Relaxed structures from a DFT study of interstitial As in Si3N4 (P31c)

They can include metastable forms and reference structures, such as a clean host or a free molecule. Learned potentials proposed many of the starting structures, and made any amorphous part.

A periodic cell (AsN48Si36, charge +1), relaxed in HSE06:
85
Lattice="3.8763 -6.7139 5.6197 -7.7525 0 5.6197 -3.8763 -6.7139 -5.6197" pbc="T T T"
N -3.893 -6.728 -3.975
N -2.457 -8.832 -2.559
N -6.336 -6.692 -2.606
N -2.653 -4.595 -2.601
N -1.709 -11.151 -1.258
N -5.002 -9.319 -1.304
N -8.776 -6.419 -1.3
N -5.557 -4.412 -1.279
N -1.179 -2.62 -1.292
Si -3.538 -8.4 -1.153
N -3.863 -6.715 -1.179
N -1.029 -6.277 -1.197
Si -5.504 -6.144 -1.187
Si -2.584 -5.544 -1.157
Si -1.422 -10.052 0.041
Si -6.166 -9.592 -0.013
Si -7.968 -7.253 -0.025
Si -0.238 -7.164 0.041
Si -5.225 -3.285 -0.001
Si -2.317 -2.873 -0.008
N -2.633 -8.836 0.234
N -6.317 -6.756 0.192
N -2.705 -4.546 0.223
N -1.157 -10.811 1.55
N -5.547 -9.016 1.525
N -8.838 -6.938 1.453
N -5.05 -4.103 1.526
N -1.676 -2.318 1.525
Si 0.315 -11.739 1.638
Si -10.321 -7.81 1.571
Si -5.468 -7.265 1.613
N -1.012 -7.029 1.568
N -3.843 -6.706 1.625
Si -3.573 -4.996 1.644
Si -1.647 -0.591 1.638
Si -2.552 -7.835 1.661
N -3.862 -11.198 2.486
N -7.78 -4.518 2.504
N 0.007 -4.455 2.5
Si -4.106 -12.885 2.79
Si -2.305 -10.546 2.83
Si -5.211 -10.178 2.78
Si -7.974 -6.243 2.844
Si -0.213 -6.147 2.83
Si -6.21 -3.872 2.794
Si 1.607 -3.897 2.79
Si -9.105 -3.465 2.806
Si -1.36 -3.444 2.798
N -6.466 -11.377 2.98
N -2.681 -8.861 3.029
N 1.432 -6.675 3.008
N -6.245 -6.577 2.97
N -2.624 -4.6 3.024
N -6.567 -2.173 3.011
As -8.005 -8.771 3.271
N -5.075 -9.324 4.314
N -1.019 -6.4 4.344
N -5.555 -4.392 4.329
Si -6.433 -12.332 4.427
Si -3.57 -8.415 4.45
Si -5.477 -6.111 4.439
Si -2.548 -5.59 4.446
Si -7.446 -1.732 4.432
N -3.861 -6.714 4.456
Si 2.252 -6.176 4.452
N -7.82 -8.929 5.243
N -0.013 -8.95 5.302
N -3.876 -2.239 5.348
Si -6.165 -9.627 5.617
Si -0.232 -7.273 5.617
Si -5.226 -3.295 5.607
N -6.591 -11.287 5.8
N -2.642 -8.851 5.825
N -6.323 -6.763 5.805
N 1.418 -6.762 5.829
N -2.653 -4.567 5.821
N -6.52 -2.146 5.833
N -5.613 -9.041 7.142
N -1.036 -7.034 7.142
N -5.068 -4.211 7.09
Si -5.506 -7.302 7.246
Si -3.548 -5.057 7.225
Si -2.559 -7.869 7.256
N -3.873 -6.75 7.25
N -3.87 -6.739 10.071

A periodic cell (AsN48Si36, net moment 1 μB), relaxed in HSE06:
85
Lattice="3.8763 -6.7139 5.6197 -7.7525 0 5.6197 -3.8763 -6.7139 -5.6197" pbc="T T T"
N -3.912 -6.703 -3.997
N -2.762 -8.846 -2.643
N -6.35 -6.678 -2.609
N -2.663 -4.594 -2.601
N -1.715 -11.139 -1.267
N -5.052 -9.325 -1.283
N -8.772 -6.429 -1.287
N -5.571 -4.399 -1.286
N -1.174 -2.629 -1.288
Si -3.59 -8.401 -1.183
N -3.891 -6.703 -1.177
N -1.049 -6.304 -1.192
Si -5.523 -6.131 -1.189
Si -2.595 -5.553 -1.161
Si -1.405 -10.026 0.014
Si -6.178 -9.595 0.004
Si -7.983 -7.254 0.006
Si -0.226 -7.189 0.027
Si -5.22 -3.281 -0.004
Si -2.315 -2.873 -0.009
N -2.623 -8.816 0.191
N -6.328 -6.745 0.196
N -2.704 -4.544 0.219
N -1.167 -10.799 1.533
N -5.502 -9.004 1.508
N -8.854 -6.955 1.48
N -5.042 -4.095 1.522
N -1.696 -2.311 1.524
Si 0.304 -11.729 1.631
Si -10.357 -7.819 1.593
Si -2.543 -7.835 1.632
Si -5.45 -7.254 1.603
N -1.004 -7.032 1.557
N -3.826 -6.698 1.612
Si -3.564 -4.991 1.646
Si -1.655 -0.58 1.635
N -3.879 -11.182 2.49
N -7.783 -4.554 2.527
N 0.009 -4.477 2.502
Si -4.123 -12.867 2.794
Si -2.315 -10.541 2.814
Si -5.246 -10.16 2.796
Si -0.211 -6.155 2.824
Si -6.212 -3.903 2.797
Si 1.59 -3.821 2.8
Si -9.093 -3.486 2.816
Si -1.335 -3.433 2.8
N -6.188 -6.504 2.945
Si -7.955 -6.315 2.871
N -6.439 -11.434 2.967
N -2.673 -8.852 3.012
N 1.429 -6.697 3.009
N -2.614 -4.593 3.021
N -6.574 -2.191 3.003
As -7.77 -8.832 3.312
N -5.02 -9.349 4.345
N -1.02 -6.403 4.342
N -5.545 -4.38 4.346
Si -6.43 -12.346 4.434
Si -3.546 -8.412 4.443
Si 2.244 -6.164 4.443
Si -5.459 -6.1 4.442
Si -2.543 -5.581 4.444
Si -7.447 -1.733 4.426
N -3.846 -6.712 4.454
N -7.766 -8.941 5.302
N -0.009 -8.949 5.29
N -3.881 -2.235 5.374
Si -6.135 -9.635 5.635
Si -0.235 -7.274 5.615
Si -5.233 -3.282 5.626
N -6.579 -11.294 5.802
N -2.624 -8.839 5.822
N -6.311 -6.767 5.8
N 1.41 -6.753 5.824
N -2.666 -4.571 5.827
N -6.52 -2.129 5.819
N -1.034 -7.037 7.145
N -5.071 -4.189 7.111
N -5.575 -9.054 7.156
Si -5.504 -7.314 7.248
N -3.876 -6.755 7.247
Si -3.562 -5.06 7.231
Si -2.557 -7.872 7.259
N -3.879 -6.74 10.062

A periodic cell (AsN48Si36, charge -1), relaxed in HSE06:
85
Lattice="3.8763 -6.7139 5.6197 -7.7525 0 5.6197 -3.8763 -6.7139 -5.6197" pbc="T T T"
N -3.936 -6.684 -4.008
N -2.887 -8.814 -2.672
N -6.378 -6.638 -2.621
N -2.666 -4.603 -2.604
N -5.063 -9.317 -1.282
N -8.786 -6.442 -1.281
N -5.59 -4.383 -1.287
N -1.166 -2.651 -1.287
N -1.729 -11.162 -1.218
Si -3.613 -8.381 -1.18
N -3.915 -6.683 -1.171
N -1.05 -6.353 -1.217
Si -5.547 -6.111 -1.195
Si -2.589 -5.569 -1.172
Si -1.404 -10.021 0.025
Si -6.17 -9.598 0.004
Si -7.99 -7.26 0.004
Si -0.224 -7.208 0.024
Si -5.212 -3.283 -0.007
Si -2.309 -2.873 -0.006
N -2.61 -8.789 0.178
N -6.343 -6.726 0.195
N -2.686 -4.549 0.204
N -5.457 -8.982 1.464
N -8.878 -6.951 1.465
N -5.027 -4.096 1.523
N -1.698 -2.307 1.524
Si 0.28 -11.715 1.632
N -1.193 -10.787 1.554
Si -10.385 -7.808 1.59
Si -2.535 -7.819 1.631
Si -5.446 -7.249 1.588
N -0.993 -7.009 1.554
N -3.821 -6.682 1.611
Si -3.538 -4.982 1.641
Si -1.675 -0.573 1.641
N -3.955 -11.122 2.527
N -7.778 -4.579 2.527
N 0.095 -4.447 2.527
Si -4.167 -12.809 2.793
Si -2.372 -10.525 2.816
Si -0.178 -6.118 2.816
Si -6.21 -3.92 2.793
Si 1.728 -3.713 2.85
Si -9.087 -3.506 2.817
Si -1.261 -3.42 2.793
N -6.433 -11.524 2.947
Si -5.411 -10.074 2.852
N -6.19 -6.522 2.945
Si -7.957 -6.361 2.851
N -2.654 -8.824 3.016
N 1.436 -6.722 3.015
N -2.563 -4.591 2.999
N -6.572 -2.206 2.999
As -7.752 -8.954 3.314
N -1.003 -6.4 4.332
N -5.539 -4.39 4.339
Si -6.446 -12.369 4.44
N -4.977 -9.349 4.405
Si -3.529 -8.407 4.448
N -3.832 -6.702 4.448
Si 2.236 -6.174 4.448
Si -5.453 -6.114 4.438
Si -2.52 -5.574 4.426
Si -7.445 -1.75 4.425
N -7.755 -8.956 5.333
N -0.002 -8.954 5.287
N -3.879 -2.241 5.38
Si -6.13 -9.636 5.646
Si -0.239 -7.278 5.613
Si -5.229 -3.291 5.624
N -6.594 -11.296 5.798
N -2.597 -8.831 5.824
N -6.307 -6.779 5.796
N 1.401 -6.767 5.823
N -2.655 -4.577 5.816
N -6.515 -2.132 5.816
N -1.035 -7.032 7.143
N -5.053 -4.216 7.084
N -5.574 -9.069 7.175
N -3.878 -6.783 7.231
Si -3.557 -5.092 7.21
Si -2.547 -7.878 7.262
Si -5.506 -7.329 7.251
N -3.89 -6.765 10.069

A periodic cell (AsN48Si36, charge -2, net moment 1 μB), relaxed in HSE06:
85
Lattice="3.8763 -6.7139 5.6197 -7.7525 0 5.6197 -3.8763 -6.7139 -5.6197" pbc="T T T"
N -3.95 -6.688 -4.003
N -2.886 -8.793 -2.663
N -6.39 -6.638 -2.618
N -2.664 -4.604 -2.6
N -5.066 -9.306 -1.286
N -8.795 -6.449 -1.286
N -5.603 -4.385 -1.285
N -1.159 -2.661 -1.285
N -1.699 -11.142 -1.218
Si -3.609 -8.38 -1.168
N -3.92 -6.678 -1.161
N -1.047 -6.39 -1.218
Si -5.555 -6.112 -1.191
Si -2.575 -5.581 -1.172
Si -1.371 -10.004 0.046
Si -6.162 -9.585 0.01
Si -8.005 -7.259 0.009
Si -0.227 -7.244 0.045
Si -5.215 -3.285 -0.012
Si -2.306 -2.875 -0.011
N -2.602 -8.782 0.184
N -6.353 -6.722 0.202
N -2.679 -4.55 0.2
N -5.348 -8.973 1.418
N -8.941 -6.862 1.418
N -5.021 -4.094 1.52
N -1.703 -2.303 1.521
Si 0.272 -11.72 1.637
N -1.227 -10.834 1.563
Si -10.387 -7.8 1.587
Si -2.535 -7.809 1.637
Si -5.438 -7.252 1.587
N -1.017 -6.954 1.562
N -3.818 -6.668 1.616
Si -3.527 -4.976 1.642
Si -1.685 -0.568 1.642
N -3.984 -11.117 2.54
N -7.768 -4.607 2.541
N 0.115 -4.425 2.541
Si -4.181 -12.803 2.795
Si -2.395 -10.532 2.813
Si -5.469 -10.042 2.839
Si -7.956 -6.431 2.839
Si -0.172 -6.093 2.814
Si -6.208 -3.936 2.794
Si 1.789 -3.676 2.839
Si -9.069 -3.524 2.814
Si -1.247 -3.41 2.795
N -6.452 -11.532 2.957
As -7.755 -8.954 3.008
N -2.656 -8.824 3.02
N 1.438 -6.721 3.02
N -6.174 -6.536 2.955
N -2.555 -4.58 3.002
N -6.567 -2.217 3.002
N -0.998 -6.388 4.334
N -5.528 -4.394 4.334
N -5.011 -9.332 4.403
Si -3.547 -8.413 4.447
Si 2.239 -6.155 4.447
Si -2.517 -5.567 4.429
Si -7.44 -1.756 4.429
Si -6.449 -12.365 4.452
N -3.825 -6.7 4.458
Si -5.454 -6.118 4.451
N -0.002 -8.954 5.283
N -3.879 -2.241 5.362
N -7.755 -8.955 5.55
Si -0.239 -7.275 5.608
Si -5.222 -3.305 5.629
Si -6.161 -9.615 5.666
N -6.604 -11.293 5.805
N -2.602 -8.837 5.82
N -6.306 -6.789 5.803
N 1.398 -6.761 5.82
N -2.646 -4.57 5.822
N -6.513 -2.143 5.822
N -5.098 -4.314 7.038
N -1.036 -7.039 7.141
N -5.514 -9.075 7.183
N -3.868 -6.792 7.237
Si -3.563 -5.097 7.208
Si -2.548 -7.89 7.263
Si -5.497 -7.333 7.256
N -3.891 -6.771 10.078

A periodic cell (AsN48Si36, charge -3), relaxed in HSE06:
85
Lattice="3.8763 -6.7139 5.6197 -7.7525 0 5.6197 -3.8763 -6.7139 -5.6197" pbc="T T T"
N -3.889 -6.755 -3.925
N -2.735 -8.907 -2.566
N -6.336 -6.707 -2.58
N -2.631 -4.64 -2.595
N -8.929 -6.872 -1.48
N -1.768 -11.138 -1.26
N -5.49 -4.443 -1.256
N -5.039 -9.367 -1.232
N -1.051 -6.433 -1.21
Si -2.576 -5.621 -1.154
N -1.184 -2.623 -1.246
Si -3.534 -8.477 -1.096
N -3.868 -6.763 -1.134
Si -5.504 -6.184 -1.139
Si -1.13 -10.125 0.038
Si -8.034 -7.153 0.032
Si -5.266 -3.304 0.022
Si -2.323 -2.903 0.016
Si -6.203 -9.578 0.056
Si -0.219 -7.27 0.055
N -2.55 -8.883 0.237
N -6.271 -6.868 0.222
N -2.696 -4.595 0.233
N -5.54 -9.074 1.581
N -1.038 -7.031 1.583
N -5.059 -4.122 1.564
N -1.723 -2.336 1.56
Si 0.196 -11.739 1.699
N -1.274 -10.842 1.656
Si -10.323 -7.887 1.687
Si -2.547 -7.905 1.65
Si -5.498 -7.35 1.685
N -8.742 -7.22 1.691
N -3.863 -6.753 1.681
Si -3.576 -5.046 1.664
Si -1.643 -0.601 1.662
N -0.035 -4.491 2.49
N -3.931 -11.249 2.561
N -7.75 -4.525 2.733
Si -4.15 -12.968 2.843
Si -0.234 -6.164 2.835
Si 1.541 -3.863 2.841
Si -9.107 -3.457 2.822
Si -1.359 -3.444 2.845
Si -2.384 -10.583 2.895
Si -5.262 -10.182 2.913
Si -7.986 -6.228 2.886
Si -6.186 -3.859 2.873
N -6.55 -11.324 3.047
N -6.311 -6.666 3.049
N -2.64 -4.605 3.044
N -6.615 -2.191 3.006
N -2.694 -8.878 3.068
N 1.406 -6.672 3.061
N -5.162 -9.082 4.272
N -1.035 -6.403 4.36
N -5.506 -4.396 4.382
Si -3.61 -8.393 4.456
N -3.862 -6.687 4.492
Si -5.499 -6.135 4.491
Si 2.271 -6.141 4.475
Si -2.562 -5.572 4.487
Si -7.44 -1.692 4.463
Si -6.326 -12.266 4.551
N -0.026 -8.98 5.331
N -7.699 -8.896 5.361
N -3.881 -2.22 5.404
Si -0.231 -7.287 5.617
As -4.52 -11.42 5.658
N -7.244 -11.166 5.733
Si -6.114 -9.717 5.683
Si -5.208 -3.258 5.663
N -2.644 -8.818 5.831
N 1.418 -6.777 5.845
N -6.343 -6.671 5.888
N -2.691 -4.568 5.864
N -6.535 -2.148 5.866
N -1.046 -7.036 7.111
N -5.626 -8.987 7.243
N -5.067 -4.119 7.181
Si -2.574 -7.849 7.278
Si -5.53 -7.28 7.297
N -3.89 -6.724 7.284
Si -3.578 -5.017 7.297
N -3.867 -6.724 10.102

A periodic cell (AsN48Si36, charge -5), relaxed in HSE06:
85
Lattice="3.8763 -6.7139 5.6197 -7.7525 0 5.6197 -3.8763 -6.7139 -5.6197" pbc="T T T"
N -3.901 -6.703 -3.984
N -6.394 -6.611 -2.659
N -2.806 -8.841 -2.641
N -2.616 -4.619 -2.622
N -5.065 -9.315 -1.262
N -1.031 -6.421 -1.289
N -5.575 -4.392 -1.265
N -1.126 -2.673 -1.307
Si -3.595 -8.413 -1.181
N -3.907 -6.69 -1.174
N -8.698 -6.492 -1.208
Si -5.561 -6.139 -1.229
Si -2.571 -5.594 -1.188
N -2.029 -11.078 -1.013
N -0.059 -8.949 -0.016
Si -7.943 -7.335 0.038
Si -0.254 -7.263 0.034
Si -5.196 -3.254 -0.027
Si -2.277 -2.851 -0.016
Si -1.439 -9.98 0.099
Si -6.17 -9.67 0.07
N -2.619 -8.713 0.217
N -6.318 -6.741 0.204
N -2.654 -4.553 0.186
N -5.288 -8.988 1.427
N -8.861 -6.925 1.477
N -1.068 -6.897 1.528
N -5.001 -4.069 1.496
N -1.679 -2.307 1.526
Si 0.295 -11.732 1.615
N -1.163 -10.804 1.611
Si -10.348 -7.851 1.617
Si -5.451 -7.297 1.597
N -3.854 -6.644 1.648
Si -3.513 -4.965 1.646
Si -1.682 -0.532 1.584
Si -2.558 -7.773 1.656
N -3.883 -11.084 2.509
N -7.746 -4.519 2.469
N 0.075 -4.463 2.571
Si -6.178 -3.843 2.747
Si -4.317 -12.731 2.782
Si -2.332 -10.515 2.835
Si -5.427 -10.146 2.82
As -7.656 -9.412 2.841
Si -7.964 -6.229 2.785
Si -0.199 -6.119 2.826
Si -9.084 -3.466 2.769
Si -1.251 -3.429 2.823
N -6.091 -11.831 2.917
Si 1.855 -3.837 2.864
N -2.608 -8.799 3.037
N 1.362 -6.828 2.988
N -6.276 -6.635 2.963
N -2.579 -4.579 3.021
N -6.546 -2.163 2.973
Si 2.41 -5.957 4.152
N -5.538 -4.398 4.238
N -1.034 -6.421 4.334
N -4.98 -9.347 4.377
Si -3.544 -8.405 4.446
N -3.861 -6.702 4.435
Si -5.487 -6.123 4.429
Si -7.418 -1.732 4.421
Si -6.356 -12.434 4.49
Si -2.541 -5.552 4.503
N 0.025 -8.956 5.253
N -3.858 -2.281 5.307
Si -6.217 -9.609 5.565
Si -0.147 -7.245 5.577
Si -5.225 -3.329 5.583
N -6.338 -6.827 5.747
N 1.497 -6.787 5.712
N -6.592 -11.303 5.783
N -2.597 -8.832 5.817
N -6.473 -2.111 5.79
N -2.678 -4.602 5.879
N -5.365 -4.394 6.854
N -5.543 -9.082 7.113
N -0.987 -7.068 7.1
Si -2.559 -7.804 7.223
Si -5.516 -7.332 7.216
N -3.91 -6.777 7.231
Si -3.84 -4.967 7.637
N -3.826 -6.784 10.126

A periodic cell (AsN48Si36, charge -4, net moment 1 μB), relaxed in HSE06:
85
Lattice="3.8763 -6.7139 5.6197 -7.7525 0 5.6197 -3.8763 -6.7139 -5.6197" pbc="T T T"
N -3.918 -6.701 -3.987
N -2.82 -8.824 -2.63
N -6.404 -6.619 -2.627
N -2.623 -4.614 -2.619
N -5.079 -9.318 -1.255
N -1.029 -6.421 -1.287
N -5.561 -4.39 -1.272
N -1.142 -2.654 -1.294
Si -3.61 -8.412 -1.165
N -3.911 -6.693 -1.166
N -8.73 -6.5 -1.2
Si -5.564 -6.133 -1.208
Si -2.571 -5.599 -1.188
N -1.892 -11.132 -1.131
Si -1.403 -10 0.049
Si -7.961 -7.335 0.041
Si -0.239 -7.269 0.022
Si -5.201 -3.261 -0.023
Si -2.284 -2.872 -0.006
Si -6.186 -9.642 0.082
N -2.606 -8.755 0.204
N -6.331 -6.744 0.213
N -2.652 -4.564 0.193
N -5.266 -8.982 1.422
N -8.864 -6.929 1.492
N -1.042 -6.93 1.53
N -5.008 -4.073 1.502
N -1.701 -2.308 1.537
Si 0.303 -11.73 1.611
N -1.159 -10.81 1.571
Si -10.353 -7.833 1.623
Si -2.55 -7.794 1.646
Si -5.451 -7.295 1.602
N -3.845 -6.656 1.641
Si -3.524 -4.975 1.645
Si -1.69 -0.552 1.65
N -3.849 -11.085 2.496
N -7.753 -4.506 2.475
N 0.056 -4.438 2.565
Si -4.328 -12.72 2.797
Si -2.307 -10.511 2.823
Si -5.376 -10.139 2.822
As -7.634 -9.482 2.768
Si -7.966 -6.216 2.787
Si -0.198 -6.101 2.814
Si -6.183 -3.836 2.756
Si 1.796 -3.776 2.806
Si -9.09 -3.455 2.782
Si -1.283 -3.423 2.832
N -6.031 -11.841 2.895
N -2.593 -8.8 3.039
N 1.412 -6.729 3.002
N -6.281 -6.638 2.969
N -2.59 -4.585 3.022
N -6.559 -2.153 2.986
N -5.547 -4.397 4.248
N -1.021 -6.415 4.331
N -4.969 -9.348 4.388
Si -3.536 -8.408 4.445
N -3.861 -6.707 4.428
Si -5.489 -6.121 4.429
Si 2.264 -6.109 4.396
Si -7.43 -1.716 4.426
Si -6.379 -12.411 4.464
Si -2.545 -5.571 4.476
N 0.025 -8.964 5.251
N -3.883 -2.288 5.308
N -7.792 -8.956 5.526
Si -6.19 -9.598 5.59
Si -0.206 -7.275 5.597
Si -5.259 -3.336 5.601
N -6.582 -11.294 5.781
N -2.591 -8.824 5.82
N -6.331 -6.819 5.757
N 1.441 -6.793 5.786
N -6.499 -2.103 5.804
N -2.671 -4.605 5.859
N -5.373 -4.434 6.867
N -5.553 -9.049 7.142
N -0.991 -7.078 7.116
Si -2.561 -7.805 7.235
Si -5.491 -7.286 7.221
N -3.885 -6.744 7.223
Si -3.662 -4.907 7.423
N -3.877 -6.75 10.095

A periodic cell (AsN48Si36, charge +3), relaxed in DD-RSH-CAM:
85
Lattice="3.8763 -6.7139 5.6197 -7.7525 0 5.6197 -3.8763 -6.7139 -5.6197" pbc="T T T"
N -3.9 -6.713 -3.997
N -2.699 -8.839 -2.617
N -6.351 -6.644 -2.628
N -2.697 -4.506 -2.594
N -1.727 -11.131 -1.312
N -5.068 -9.317 -1.298
N -8.818 -6.423 -1.294
N -1.058 -6.394 -1.307
N -5.576 -4.401 -1.307
N -1.197 -2.607 -1.313
Si -3.59 -8.412 -1.198
N -3.895 -6.707 -1.189
Si -5.525 -6.16 -1.184
Si -2.588 -5.591 -1.191
Si -0.238 -7.268 -0.051
Si -1.374 -9.992 -0.047
Si -6.208 -9.601 -0.017
Si -8.003 -7.272 -0.013
Si -5.336 -3.335 0.023
Si -2.249 -2.93 0.003
N -2.649 -8.833 0.186
N -6.352 -6.746 0.191
N -2.708 -4.571 0.191
N -1.174 -10.795 1.52
N -5.572 -9.033 1.51
N -8.811 -7.006 1.512
N -1.037 -7.043 1.524
N -5.034 -4.074 1.529
N -1.761 -2.303 1.519
Si 0.301 -11.741 1.593
Si -10.328 -7.835 1.616
Si -2.597 -7.836 1.581
Si -5.537 -7.304 1.617
N -3.897 -6.725 1.628
Si -3.575 -5.023 1.629
Si -1.656 -0.565 1.629
N -3.936 -11.197 2.477
N -7.757 -4.497 2.484
N -0.016 -4.436 2.474
Si -4.137 -12.884 2.816
Si -2.374 -10.63 2.77
Si -5.287 -10.163 2.78
Si -7.982 -6.184 2.784
Si -0.278 -6.076 2.767
Si -6.197 -3.833 2.818
Si 1.561 -3.793 2.781
Si -9.059 -3.449 2.772
Si -1.379 -3.422 2.808
N -6.537 -11.33 3
N -2.522 -8.868 3.041
N 1.319 -6.79 3.028
N -6.342 -6.689 3.001
N -2.617 -4.63 2.991
N -6.605 -2.155 3.001
As -0.133 -8.895 3.227
N -5.034 -9.34 4.304
N -1.058 -6.435 4.301
N -5.569 -4.407 4.326
Si -6.467 -12.314 4.424
Si -3.579 -8.416 4.445
N -3.892 -6.73 4.426
Si -5.524 -6.138 4.423
Si 2.22 -6.142 4.433
Si -2.605 -5.588 4.431
Si -7.452 -1.692 4.437
N -0.043 -8.946 5.14
N -7.774 -8.957 5.296
N -3.9 -2.24 5.318
Si -6.199 -9.609 5.576
Si -0.256 -7.165 5.642
Si -5.245 -3.275 5.605
N -6.575 -11.289 5.803
N -2.646 -8.829 5.822
N -6.354 -6.746 5.804
N 1.391 -6.743 5.815
N -2.697 -4.582 5.809
N -6.527 -2.111 5.812
N -5.602 -9.031 7.133
N -1.049 -7.053 7.147
N -5.069 -4.108 7.131
Si -5.526 -7.29 7.21
N -3.908 -6.716 7.246
Si -3.594 -5.009 7.235
Si -2.6 -7.846 7.258
N -3.916 -6.718 10.048

A periodic cell (AsN48Si36, charge +2, net moment 1 μB), relaxed in DD-RSH-CAM:
85
Lattice="3.8763 -6.7139 5.6197 -7.7525 0 5.6197 -3.8763 -6.7139 -5.6197" pbc="T T T"
N -3.877 -6.733 -3.972
N -2.445 -8.863 -2.553
N -6.322 -6.687 -2.608
N -2.613 -4.616 -2.613
N -1.706 -11.142 -1.263
N -5.004 -9.333 -1.303
N -8.777 -6.412 -1.29
N -1.024 -6.38 -1.281
N -5.546 -4.412 -1.274
N -1.169 -2.606 -1.288
N -3.858 -6.729 -1.184
Si -5.497 -6.144 -1.185
Si -2.574 -5.574 -1.174
Si -3.546 -8.415 -1.146
Si -6.167 -9.6 -0.012
Si -7.96 -7.262 -0.028
Si -0.235 -7.167 0.036
Si -5.223 -3.279 0.001
Si -2.311 -2.883 -0.007
Si -1.44 -10.062 0.058
N -2.631 -8.838 0.234
N -6.316 -6.76 0.192
N -2.681 -4.57 0.205
N -5.556 -9.026 1.529
N -8.79 -6.975 1.498
N -1.024 -7.037 1.549
N -5.04 -4.1 1.527
N -1.673 -2.321 1.525
Si 0.322 -11.743 1.639
N -1.148 -10.81 1.558
Si -10.308 -7.814 1.584
Si -5.49 -7.28 1.617
N -3.867 -6.712 1.631
Si -3.568 -5.008 1.631
Si -1.639 -0.593 1.635
Si -2.57 -7.841 1.661
N -3.857 -11.204 2.506
N -0.024 -4.471 2.499
N -7.758 -4.437 2.491
Si -4.093 -12.89 2.799
Si -2.302 -10.549 2.841
Si -5.19 -10.175 2.785
Si -0.23 -6.161 2.829
Si -7.976 -6.098 2.786
Si 1.558 -3.94 2.788
Si -6.176 -3.813 2.798
Si -9.115 -3.426 2.812
Si -1.381 -3.447 2.798
N -6.486 -11.331 2.997
N -2.693 -8.866 3.026
N -6.325 -6.643 2.99
N 1.43 -6.648 2.999
N -2.628 -4.615 3.016
N -6.552 -2.135 3.018
As -8.037 -8.87 3.298
N -5.068 -9.324 4.32
N -1.032 -6.415 4.34
N -5.567 -4.396 4.327
Si -6.432 -12.321 4.429
N -3.883 -6.715 4.445
Si -5.499 -6.121 4.43
Si -2.562 -5.599 4.441
Si -7.438 -1.71 4.438
Si -3.567 -8.411 4.453
Si 2.252 -6.174 4.452
N -7.821 -8.943 5.219
N -0.004 -8.954 5.322
N -3.872 -2.242 5.347
Si -6.146 -9.635 5.622
Si -0.229 -7.275 5.619
Si -5.22 -3.288 5.603
N -6.585 -11.286 5.808
N -2.63 -8.833 5.825
N -6.334 -6.753 5.807
N 1.424 -6.766 5.825
N -2.669 -4.571 5.813
N -6.499 -2.125 5.832
N -5.63 -9.022 7.143
N -1.031 -7.018 7.144
N -5.051 -4.155 7.122
Si -5.509 -7.284 7.244
N -3.877 -6.732 7.248
Si -3.545 -5.046 7.226
Si -2.554 -7.845 7.251
N -3.869 -6.723 10.069

A periodic cell (AsN48Si36, charge +1), relaxed in DD-RSH-CAM:
85
Lattice="3.8763 -6.7139 5.6197 -7.7525 0 5.6197 -3.8763 -6.7139 -5.6197" pbc="T T T"
N -3.89 -6.729 -3.98
N -2.459 -8.835 -2.561
N -6.331 -6.682 -2.613
N -2.646 -4.603 -2.608
N -1.711 -11.152 -1.254
N -5.004 -9.32 -1.301
N -8.775 -6.42 -1.297
N -5.556 -4.41 -1.278
N -1.18 -2.62 -1.29
Si -3.54 -8.4 -1.153
N -3.864 -6.715 -1.183
N -1.031 -6.281 -1.198
Si -5.503 -6.143 -1.19
Si -2.583 -5.547 -1.161
Si -1.424 -10.052 0.045
Si -6.168 -9.592 -0.009
Si -7.967 -7.255 -0.023
Si -0.239 -7.165 0.042
Si -5.224 -3.284 0.003
Si -2.318 -2.874 -0.004
N -2.627 -8.83 0.229
N -6.314 -6.765 0.185
N -2.714 -4.545 0.215
N -5.549 -9.018 1.528
N -8.832 -6.942 1.456
N -5.05 -4.102 1.528
N -1.674 -2.32 1.528
Si 0.314 -11.74 1.635
N -1.158 -10.812 1.552
Si -10.317 -7.809 1.569
Si -5.47 -7.266 1.612
N -1.012 -7.027 1.568
N -3.846 -6.706 1.622
Si -3.573 -4.998 1.64
Si -1.643 -0.592 1.635
Si -2.553 -7.833 1.658
N -3.863 -11.198 2.501
N -7.778 -4.515 2.517
N 0.008 -4.456 2.515
Si -4.105 -12.883 2.794
Si -2.307 -10.546 2.833
Si -5.21 -10.179 2.783
Si -7.973 -6.236 2.845
Si -0.213 -6.147 2.833
Si -6.21 -3.869 2.797
Si 1.606 -3.9 2.795
Si -9.105 -3.465 2.809
Si -1.359 -3.446 2.802
N -6.46 -11.383 2.974
N -2.69 -8.862 3.023
N 1.434 -6.667 3.002
N -6.245 -6.57 2.966
N -2.616 -4.609 3.016
N -6.577 -2.173 3.004
As -8.013 -8.769 3.296
N -5.075 -9.325 4.316
N -1.019 -6.403 4.345
N -5.556 -4.392 4.331
Si -6.433 -12.332 4.423
Si -3.57 -8.414 4.447
Si 2.252 -6.176 4.449
Si -5.477 -6.112 4.435
Si -2.549 -5.592 4.443
Si -7.447 -1.73 4.43
N -3.862 -6.714 4.45
N -0.012 -8.95 5.317
N -7.822 -8.93 5.25
N -3.877 -2.24 5.359
Si -6.166 -9.627 5.619
Si -0.231 -7.275 5.62
Si -5.224 -3.295 5.609
N -6.599 -11.285 5.795
N -2.633 -8.842 5.818
N -6.323 -6.77 5.798
N 1.422 -6.773 5.823
N -2.663 -4.566 5.814
N -6.511 -2.137 5.826
N -5.613 -9.041 7.142
N -1.035 -7.031 7.144
N -5.069 -4.206 7.093
Si -5.506 -7.3 7.242
N -3.874 -6.747 7.245
Si -3.55 -5.055 7.223
Si -2.559 -7.866 7.252
N -3.87 -6.739 10.066
